Crystal record: TiNb5W2Al4 (I4mm)

TiNb5W2Al4 was built from Ti3WAl2 (P4/mmm) by replacing 83.3% of the Ti by Nb in an ordered pattern.

Method
We optimised the atoms and lattice with plane-wave r2SCAN in our DFT code, keeping the symmetry. For comparison we relaxed it with PBEsol (our DFT code) and the machine-learned potential MACE-MPA-0.

Computing times, on virtual CPUs of a shared AMD EPYC server
Method | k-points | One run
r2SCAN (our DFT code) | 7×7×7 | 89 s on 1 CPU
PBEsol (our DFT code) | 7×7×7 | 68 s on 1 CPU
r2SCAN-L (VASP) | 7×7×7 | not given
MACE-MPA-0 | n/a | under 1 s on 1 CPU
One run is the wall time to compute the 12-atom cell from scratch, at fixed geometry with those k-points, plus any analysis of its bands, orbitals and charges, which differs between methods.

The density of states is a broadened average over interpolated bands, and can be 20% or more from the value at the Fermi level itself.

Structure
The crystal is tetragonal (I4mm). Its primitive cell in POSCAR format:
TiNb5W2Al4
1.0
-3.3538 3.3538 0
-3.3538 -3.3538 0
3.3538 0 8.873
Al Nb Ti W
4 5 1 2
Direct
0.083 0.583 0.166
0.583 0.083 0.166
0.4167 0.9167 0.8334
0.9167 0.4167 0.8334
0.0003 0.0003 0.0006
0.5008 0.5008 0.0015
0.1667 0.1667 0.3333
0.6653 0.6653 0.3305
0.8344 0.8344 0.6688
0.3331 0.3331 0.6661
0.2501 0.7501 0.5003
0.7501 0.2501 0.5003

Properties
Formation energy (eV/atom): r2SCAN gives −0.190, PBEsol gives −0.151, MACE-MPA-0 gives −0.174
Volume per atom (Å³): r2SCAN gives 16.63, PBEsol gives 16.32, MACE-MPA-0 gives 16.73
Density of states within 0.4 eV of E_F (states/eV per atom): r2SCAN gives 0.68, PBEsol gives 0.75

It has no band gap in r2SCAN, and the states at the Fermi level are mainly Nb d.

Stability
At 0 K, r2SCAN finds no imaginary vibration at the zone centre, though MACE-MPA-0 finds it unstable, with imaginary vibration at the zone centre (down to 96i cm⁻¹).